Relaxed structures: SiO2

The amount of N in SiO2 was varied, by putting it in place of one O atom (site 3 of 3) in cells of 36, 24 and 12 atoms. In each cell the atoms and the lattice relaxed.

N substituting for O (site 3 of 3) in SiO2 (Ima2), 4.17% N, spin-polarized, relaxed in PBEsol (VASP):
36
Lattice="0 8.6318 0.0196 9.8876 0 0 4.9438 4.2983 -7.7044" pbc="T T T"
Si 10.796 5.578 -7.692
Si 13.923 5.578 -7.692
Si 5.855 11.64 -7.68
Si 8.976 11.64 -7.68
O 4.447 6.117 -6.211
O 10.385 6.117 -6.211
O 5.465 11.079 -6.209
O 9.366 11.079 -6.209
N 12.36 7.69 -5.473
O 5.008 8.603 -5.402
O 9.823 8.603 -5.402
O 7.416 9.583 -5.207
Si 4.091 7.301 -5.147
Si 10.74 7.301 -5.147
Si 5.841 9.948 -5.108
Si 8.99 9.948 -5.108
O 4.414 6.767 -3.644
O 10.418 6.767 -3.644
O 5.468 10.503 -3.631
O 9.364 10.503 -3.631
O 4.947 4.319 -2.821
O 9.885 4.319 -2.821
O 7.416 3.428 -2.727
O 2.472 5.188 -2.731
Si 5.853 3.016 -2.564
Si 8.978 3.016 -2.564
Si 4.03 5.617 -2.565
Si 10.801 5.617 -2.565
O 5.563 2.447 -1.075
O 9.268 2.447 -1.075
O 4.308 6.18 -1.072
O 10.523 6.18 -1.072
O 4.948 8.624 -0.314
O 9.883 8.624 -0.314
O 7.416 0.845 -0.027
O 2.472 7.793 -0.021

N substituting for O (site 3 of 3) in SiO2 (Ima2), 6.25% N, spin-polarized, relaxed in PBEsol (VASP):
24
Lattice="4.9745 -4.3122 -2.5856 -4.9752 -4.2925 2.551 -4.9775 -4.3335 -7.7267" pbc="T T T"
Si -4.102 -5.635 -7.749
O -5.521 -11.112 -6.259
O -4.415 -6.161 -6.242
O -0.535 -6.161 -6.244
N -7.46 -9.517 -5.512
O -4.904 -8.636 -5.458
O -0.005 -8.621 -5.455
O -2.469 -7.718 -5.291
Si -5.843 -9.92 -5.194
Si -4.035 -7.313 -5.163
Si -0.902 -7.315 -5.163
O -4.378 -6.758 -3.678
O -0.59 -6.764 -3.67
O -0.007 -4.319 -2.886
O -2.493 -5.155 -2.719
Si -4.052 -5.596 -2.591
Si -0.935 -5.602 -2.591
O 2.466 -3.457 -2.629
Si 0.902 -3.03 -2.567
O -4.375 -6.162 -1.106
O -0.629 -6.161 -1.1
O 0.527 -2.492 -1.079
O -0.064 -8.626 -0.335
Si -0.946 -7.32 -0.013
